Relaxed structures: KCoMnAs2

Films of KCoMnAs2 with (100) faces were cut to different thicknesses. Each has the bulk's composition, and bare surfaces. The in-plane lattice was held at the bulk's, and all atoms relaxed.

The (100) surface of KCoMnAs2 (I-4m2), 3.8 Å film, spin-polarized, relaxed in PBEsol:
10
Lattice="3.775 0 0 0 13.6014 0 0 0 14.8879" pbc="T T F"
As 1.887 2.233 5.157
Mn 0 3.561 5.604
As 1.887 10.932 6.879
K 0 0.208 7.042
Co 1.887 3.467 7.118
K 1.887 7.009 7.846
Co 0 10.268 7.77
As 0 4.131 8.009
Mn 1.887 10.362 9.284
As 0 9.034 9.731

The (100) surface of KCoMnAs2 (I-4m2), 5.7 Å film, spin-polarized, relaxed in PBEsol:
15
Lattice="3.775 0 0 0 13.6014 0 0 0 16.7758" pbc="T T F"
K 1.887 7.119 6.142
As 1.887 11.103 6.265
Co 0 10.02 6.696
Mn 0 3.484 6.943
As 1.887 2.101 6.989
Co 1.887 4.024 8.388
As 0 5.425 8.388
As 0 8.547 8.388
Mn 1.887 9.976 8.388
K 0 13.185 8.388
As 1.887 2.101 9.786
Mn 0 3.484 9.833
Co 0 10.02 10.08
As 1.887 11.103 10.511
K 1.887 7.119 10.633

The (100) surface of KCoMnAs2 (I-4m2), 7.6 Å film, spin-polarized, relaxed in PBEsol:
20
Lattice="3.775 0 0 0 13.6014 0 0 0 18.6637" pbc="T T F"
As 1.887 2.275 6.282
As 1.887 10.648 6.295
Mn 0 3.596 6.504
K 1.887 7.213 6.626
Co 0 10.019 7.196
K 0 13.385 7.632
Co 1.887 3.708 8.177
As 0 5.088 8.354
Mn 1.887 10.16 8.727
As 0 8.715 9.059
As 1.887 1.914 9.604
Mn 0 3.359 9.936
As 1.887 11.889 10.31
Co 0 10.508 10.487
K 1.887 6.585 11.031
Co 1.887 3.219 11.468
K 0 0.412 12.038
Mn 1.887 10.397 12.16
As 0 3.848 12.369
As 0 9.076 12.382
